Relaxed structures: AlB2N3

Biaxial strain was applied to AlB2N3 in the (0001) plane. Positive strain is tensile. The atoms and the rest of the lattice relaxed, so that the only stress is the imposed one.

AlB2N3 (P63mc), -0.5% biaxial strain in the (0001) plane, relaxed in r2SCAN (VASP):
{"group": "P6_3mc", "cell": {"a": 2.735, "c": 13.606}, "sites": [["Al", "2b", "1/3", "2/3", 0.5012], ["B", "2b", "1/3", "2/3", 0.1698], ["B", "2b", "1/3", "2/3", 0.8237], ["N", "2b", "1/3", "2/3", 0.058], ["N", "2b", "1/3", "2/3", 0.3628], ["N", "2b", "1/3", "2/3", 0.7095]]}

AlB2N3 (P63mc), -0.5% biaxial strain in the (0001) plane, relaxed in PBEsol (VASP):
{"group": "P6_3mc", "cell": {"a": 2.728, "c": 13.638}, "sites": [["Al", "2b", "1/3", "2/3", 0.5007], ["B", "2b", "1/3", "2/3", 0.1703], ["B", "2b", "1/3", "2/3", 0.8236], ["N", "2b", "1/3", "2/3", 0.0588], ["N", "2b", "1/3", "2/3", 0.362], ["N", "2b", "1/3", "2/3", 0.7095]]}

AlB2N3 (P63mc), -1% biaxial strain in the (0001) plane, relaxed in r2SCAN (VASP):
{"group": "P6_3mc", "cell": {"a": 2.721, "c": 13.622}, "sites": [["Al", "2b", "1/3", "2/3", 0.501], ["B", "2b", "1/3", "2/3", 0.1699], ["B", "2b", "1/3", "2/3", 0.8237], ["N", "2b", "1/3", "2/3", 0.0582], ["N", "2b", "1/3", "2/3", 0.3628], ["N", "2b", "1/3", "2/3", 0.7095]]}

AlB2N3 (P63mc), -1% biaxial strain in the (0001) plane, relaxed in PBEsol (VASP):
{"group": "P6_3mc", "cell": {"a": 2.714, "c": 13.655}, "sites": [["Al", "2b", "1/3", "2/3", 0.5005], ["B", "2b", "1/3", "2/3", 0.1704], ["B", "2b", "1/3", "2/3", 0.8236], ["N", "2b", "1/3", "2/3", 0.059], ["N", "2b", "1/3", "2/3", 0.3619], ["N", "2b", "1/3", "2/3", 0.7096]]}

AlB2N3 (P63mc), -1.5% biaxial strain in the (0001) plane, relaxed in r2SCAN (VASP):
{"group": "P6_3mc", "cell": {"a": 2.707, "c": 13.638}, "sites": [["Al", "2b", "1/3", "2/3", 0.5008], ["B", "2b", "1/3", "2/3", 0.17], ["B", "2b", "1/3", "2/3", 0.8237], ["N", "2b", "1/3", "2/3", 0.0584], ["N", "2b", "1/3", "2/3", 0.3627], ["N", "2b", "1/3", "2/3", 0.7096]]}

AlB2N3 (P63mc), -1.5% biaxial strain in the (0001) plane, relaxed in PBEsol (VASP):
{"group": "P6_3mc", "cell": {"a": 2.701, "c": 13.672}, "sites": [["Al", "2b", "1/3", "2/3", 0.5003], ["B", "2b", "1/3", "2/3", 0.1704], ["B", "2b", "1/3", "2/3", 0.8235], ["N", "2b", "1/3", "2/3", 0.0593], ["N", "2b", "1/3", "2/3", 0.3619], ["N", "2b", "1/3", "2/3", 0.7096]]}

AlB2N3 (P63mc), -1.5% biaxial strain in the (0001) plane, other dimensions held, relaxed in r2SCAN (VASP):
{"group": "P6_3mc", "cell": {"a": 2.707, "c": 13.59}, "sites": [["Al", "2b", "1/3", "2/3", 0.5008], ["B", "2b", "1/3", "2/3", 0.17], ["B", "2b", "1/3", "2/3", 0.8237], ["N", "2b", "1/3", "2/3", 0.0583], ["N", "2b", "1/3", "2/3", 0.3627], ["N", "2b", "1/3", "2/3", 0.7095]]}

AlB2N3 (P63mc), -1.5% biaxial strain in the (0001) plane, other dimensions held, relaxed in PBEsol (VASP):
{"group": "P6_3mc", "cell": {"a": 2.701, "c": 13.622}, "sites": [["Al", "2b", "1/3", "2/3", 0.5003], ["B", "2b", "1/3", "2/3", 0.1705], ["B", "2b", "1/3", "2/3", 0.8236], ["N", "2b", "1/3", "2/3", 0.0592], ["N", "2b", "1/3", "2/3", 0.3619], ["N", "2b", "1/3", "2/3", 0.7096]]}
